Crystal record: NbCrMo2C2N2 (P-3m1)

NbCrMo2C2N2 was derived from CrMoCN (P-3m1; itself made from MoN by substitution) by making a 2 + 2 superlattice of Cr and Ti (0001) planes, then replacing Ti by Nb.

How was it computed?
VASP relaxed the cell in r2SCAN, with PBE PAW potentials (C, N, Cr, Nb_sv, Mo_sv), a 520 eV cutoff, Gaussian smearing of 0.1 eV. A copy was also relaxed with PBEsol (Quantum ESPRESSO) and the machine-learned potential MACE-MPA-0.

Computing times, on virtual CPUs of a shared Intel Xeon server
Method | k-points | One run
r2SCAN (VASP) | 13×13×2 | not given
PBEsol (Quantum ESPRESSO) | 13×13×2 | 3.2 min on 8 CPUs
MACE-MPA-0 | n/a | under 1 s on 1 CPU
One run is the wall time to compute the 16-atom cell from scratch, at fixed geometry with those k-points, plus any analysis of its bands, orbitals and charges, which differs between methods.

The properties listed below are for a state with no moment on Cr. The formation energy's elemental references include diamond-cubic C. The density of states is a broadened average over interpolated bands, and can be 20% or more from the value at the Fermi level itself.

Where are the atoms?
The crystal is trigonal (P-3m1). Its primitive cell in extended XYZ format, in Å:
16
Lattice="2.8696 0 0 -1.4348 2.4852 0 0 0 22.411" pbc="T T T"
C 0 1.657 10.009
C 0 1.657 20.713
C 1.435 0.828 1.197
C 1.435 0.828 12.904
N 1.435 0.828 4.184
N 1.435 0.828 15.395
N 0 1.657 7.022
N 0 1.657 18.222
Nb 0 0 2.714
Nb 0 0 8.491
Cr 0 0 14.124
Cr 0 0 19.493
Mo 0 0 5.603
Mo 0 0 16.808
Mo 0 0 22.214
Mo 0 0 11.402

What does the calculation predict?
Property | Method and value
Formation energy (eV/atom) | r2SCAN gives −0.359, PBEsol gives −0.449, MACE-MPA-0 gives −0.287
Volume per atom (Å³) | r2SCAN gives 9.99, PBEsol gives 9.75, MACE-MPA-0 gives 10.05
Bulk modulus (GPa) | MACE-MPA-0 gives 381
Density of states within 0.4 eV of E_F (states/eV per atom) | r2SCAN gives 0.39, PBEsol gives 0.40

It has no band gap in r2SCAN, and the states at the Fermi level are mainly Mo d and Cr d.

What is known of its stability?
At 0 K, MACE-MPA-0 finds no imaginary vibration in a supercell of 64 atoms.